Relaxed structures: CaMgSn2O6

In CaMgSn2O6, every Mg atom was replaced by Sr, Cd or Ba. Each began in the structure of CaMgSn2O6, and the atoms and the lattice relaxed within its symmetry.

CaMgSn2O6 (Imm2), relaxed in r2SCAN+D3(BJ):
{"group": "Imm2", "cell": {"a": 5.636, "b": 7.791, "c": 5.385}, "sites": [["Ca", "2a", 0, 0, 0.5261], ["Mg", "2b", 0, 0.5, 0.453], ["O", "2a", 0, 0, 0.1178], ["O", "2b", 0, 0.5, 0.8411], ["O", "8e", 0.234, 0.3251, 0.2666], ["Sn", "4d", 0, 0.25, 0.9979]]}

SrCaSn2O6 (Imm2), relaxed in r2SCAN+D3(BJ):
{"group": "Imm2", "cell": {"a": 5.669, "b": 7.948, "c": 5.675}, "sites": [["Ca", "2b", 0, 0.5, 0.521], ["O", "2a", 0, 0, 0.918], ["O", "2b", 0, 0.5, 0.1042], ["O", "8e", 0.2413, 0.3022, 0.7411], ["Sn", "4d", 0, 0.2502, 0.0008], ["Sr", "2a", 0, 0, 0.4911]]}

CaCdSn2O6 (Imm2), relaxed in PBEsol:
{"group": "Imm2", "cell": {"a": 5.665, "b": 7.908, "c": 5.538}, "sites": [["Ca", "2a", 0, 0, 0.5244], ["Cd", "2b", 0, 0.5, 0.4757], ["O", "2a", 0, 0, 0.1182], ["O", "2b", 0, 0.5, 0.8704], ["O", "8e", 0.2465, 0.319, 0.2528], ["Sn", "4d", 0, 0.2485, 0.0001]]}

CaCdSn2O6 (Imm2), relaxed in r2SCAN+D3(BJ):
{"group": "Imm2", "cell": {"a": 5.642, "b": 7.872, "c": 5.531}, "sites": [["Ca", "2a", 0, 0, 0.5225], ["Cd", "2b", 0, 0.5, 0.4771], ["O", "2a", 0, 0, 0.1144], ["O", "2b", 0, 0.5, 0.8741], ["O", "8e", 0.2465, 0.3164, 0.253], ["Sn", "4d", 0, 0.2487, 0.0001]]}

BaCaSn2O6 (Imm2), relaxed in r2SCAN:
{"group": "Imm2", "cell": {"a": 5.776, "b": 8.066, "c": 5.743}, "sites": [["Ba", "2a", 0, 0, 0.4983], ["Ca", "2b", 0, 0.5, 0.5227], ["O", "2a", 0, 0, 0.947], ["O", "2b", 0, 0.5, 0.0976], ["O", "8e", 0.2335, 0.2922, 0.733], ["Sn", "4d", 0, 0.2505, 0.0013]]}

BaCaSn2O6 (Imm2), relaxed in PBEsol:
{"group": "Imm2", "cell": {"a": 5.77, "b": 8.052, "c": 5.737}, "sites": [["Ba", "2a", 0, 0, 0.4971], ["Ca", "2b", 0, 0.5, 0.5246], ["O", "2a", 0, 0, 0.941], ["O", "2b", 0, 0.5, 0.1043], ["O", "8e", 0.2325, 0.2962, 0.7323], ["Sn", "4d", 0, 0.2507, 0.0018]]}

BaCaSn2O6 (Imm2), relaxed in r2SCAN+D3(BJ):
{"group": "Imm2", "cell": {"a": 5.758, "b": 8.041, "c": 5.728}, "sites": [["Ba", "2a", 0, 0, 0.4983], ["Ca", "2b", 0, 0.5, 0.5222], ["O", "2a", 0, 0, 0.9467], ["O", "2b", 0, 0.5, 0.0984], ["O", "8e", 0.2334, 0.2924, 0.7329], ["Sn", "4d", 0, 0.2506, 0.0013]]}

CaCdSn2O6 (Imm2), held on the lattice of CaMgSn2O6, relaxed in r2SCAN:
{"group": "Imm2", "cell": {"a": 5.653, "b": 7.817, "c": 5.399}, "sites": [["Ca", "2a", 0, 0, 0.4758], ["Cd", "2b", 0, 0.5, 0.5245], ["O", "2a", 0, 0, 0.8856], ["O", "2b", 0, 0.5, 0.1257], ["O", "8e", 0.2464, 0.3169, 0.7471], ["Sn", "4d", 0, 0.2489, 0.0001]]}

CaCdSn2O6 (Imm2), held on the lattice of CaMgSn2O6, relaxed in PBEsol:
{"group": "Imm2", "cell": {"a": 5.652, "b": 7.835, "c": 5.405}, "sites": [["Ca", "2a", 0, 0, 0.4744], ["Cd", "2b", 0, 0.5, 0.5252], ["O", "2a", 0, 0, 0.8818], ["O", "2b", 0, 0.5, 0.1291], ["O", "8e", 0.2465, 0.3195, 0.7473], ["Sn", "4d", 0, 0.2487, 0.0001]]}

CaCdSn2O6 (Imm2), held on the lattice of CaMgSn2O6, relaxed in r2SCAN+D3(BJ):
{"group": "Imm2", "cell": {"a": 5.636, "b": 7.791, "c": 5.385}, "sites": [["Ca", "2a", 0, 0, 0.5241], ["Cd", "2b", 0, 0.5, 0.4757], ["O", "2a", 0, 0, 0.1148], ["O", "2b", 0, 0.5, 0.8742], ["O", "8e", 0.2465, 0.317, 0.2529], ["Sn", "4d", 0, 0.2489, 0.9998]]}
